Relaxed structures: SrMgSe2

In SrMgSe2, one Sr atom in 7 was replaced by Rb, La or Lu. All runs used one cell of 28 atoms, in which the atoms and the lattice relaxed.

SrMgSe2 (R-3m), relaxed in r2SCAN (our DFT code):
{"group": "R-3m", "cell": {"a": 4.154, "c": 20.383}, "sites": [["Mg", "3b", 0, 0, 0.5], ["Se", "6c", 0, 0, 0.2391], ["Sr", "3a", 0, 0, 0]]}

SrMgSe2 (R-3m), relaxed in optB88-vdW (CP2K):
{"group": "R-3m", "cell": {"a": 4.194, "c": 20.515}, "sites": [["Mg", "3b", 0, 0, 0.5], ["Se", "6c", 0, 0, 0.2399], ["Sr", "3a", 0, 0, 0]]}

Rb substituting for Sr in SrMgSe2 (R-3m), 1 in 7, relaxed in r2SCAN (our DFT code):
{"group": "R-3", "cell": {"a": 11.027, "c": 20.499}, "sites": [["Mg", "3b", 0, 0, 0.5], ["Mg", "18f", 0.0502, 0.8114, 0.1663], ["Rb", "3a", 0, 0, 0], ["Se", "6c", 0, 0, 0.239], ["Se", "18f", 0.0457, 0.8109, 0.4263], ["Se", "18f", 0.0473, 0.8001, 0.9016], ["Sr", "18f", 0.0489, 0.8086, 0.6678]]}

Rb substituting for Sr in SrMgSe2 (R-3m), 1 in 7, relaxed in PBEsol (our DFT code):
{"group": "R-3", "cell": {"a": 10.949, "c": 20.252}, "sites": [["Mg", "3b", 0, 0, 0.5], ["Mg", "18f", 0.0506, 0.8118, 0.1661], ["Rb", "3a", 0, 0, 0], ["Se", "6c", 0, 0, 0.2392], ["Se", "18f", 0.0458, 0.811, 0.4262], ["Se", "18f", 0.0476, 0.8002, 0.9018], ["Sr", "18f", 0.0488, 0.8086, 0.6679]]}

Rb substituting for Sr in SrMgSe2 (R-3m), 1 in 7, relaxed in optB88-vdW (CP2K):
{"group": "R-3", "cell": {"a": 11.143, "c": 20.631}, "sites": [["Mg", "3b", 0, 0, 0.5], ["Mg", "18f", 0.0497, 0.2394, 0.1659], ["Rb", "3a", 0, 0, 0], ["Se", "6c", 0, 0, 0.2396], ["Se", "18f", 0.0457, 0.2345, 0.4253], ["Se", "18f", 0.0469, 0.2477, 0.9024], ["Sr", "18f", 0.0488, 0.24, 0.6682]]}

La substituting for Sr in SrMgSe2 (R-3m), 1 in 7, spin-polarized, relaxed in r2SCAN (our DFT code):
{"group": "R-3", "cell": {"a": 10.955, "c": 20.379}, "sites": [["La", "3a", 0, 0, 0], ["Mg", "3b", 0, 0, 0.5], ["Mg", "18f", 0.0494, 0.8102, 0.1669], ["Se", "6c", 0, 0, 0.2382], ["Se", "18f", 0.0478, 0.8088, 0.4281], ["Se", "18f", 0.0479, 0.8119, 0.9066], ["Sr", "18f", 0.0472, 0.81, 0.6665]]}

La substituting for Sr in SrMgSe2 (R-3m), 1 in 7, spin-polarized, relaxed in PBEsol (our DFT code):
{"group": "R-3", "cell": {"a": 10.867, "c": 20.134}, "sites": [["La", "3a", 0, 0, 0], ["Mg", "3b", 0, 0, 0.5], ["Mg", "18f", 0.0488, 0.8098, 0.1669], ["Se", "6c", 0, 0, 0.2382], ["Se", "18f", 0.0478, 0.8087, 0.428], ["Se", "18f", 0.0479, 0.8122, 0.9069], ["Sr", "18f", 0.047, 0.8101, 0.6664]]}

Lu substituting for Sr in SrMgSe2 (R-3m), 1 in 7, relaxed in r2SCAN (our DFT code):
{"group": "R-3", "cell": {"a": 10.898, "c": 20.244}, "sites": [["Lu", "3a", 0, 0, 0], ["Mg", "3b", 0, 0, 0.5], ["Mg", "18f", 0.0511, 0.8154, 0.1651], ["Se", "6c", 0, 0, 0.2393], ["Se", "18f", 0.0479, 0.8227, 0.9105], ["Se", "18f", 0.0492, 0.8077, 0.4292], ["Sr", "18f", 0.0482, 0.8093, 0.6653]]}

Lu substituting for Sr in SrMgSe2 (R-3m), 1 in 7, relaxed in PBEsol (our DFT code):
{"group": "R-3", "cell": {"a": 10.818, "c": 20.026}, "sites": [["Lu", "3a", 0, 0, 0], ["Mg", "3b", 0, 0, 0.5], ["Mg", "18f", 0.0489, 0.8125, 0.1661], ["Se", "6c", 0, 0, 0.2396], ["Se", "18f", 0.0474, 0.8223, 0.9104], ["Se", "18f", 0.0493, 0.8078, 0.429], ["Sr", "18f", 0.0484, 0.8095, 0.6653]]}
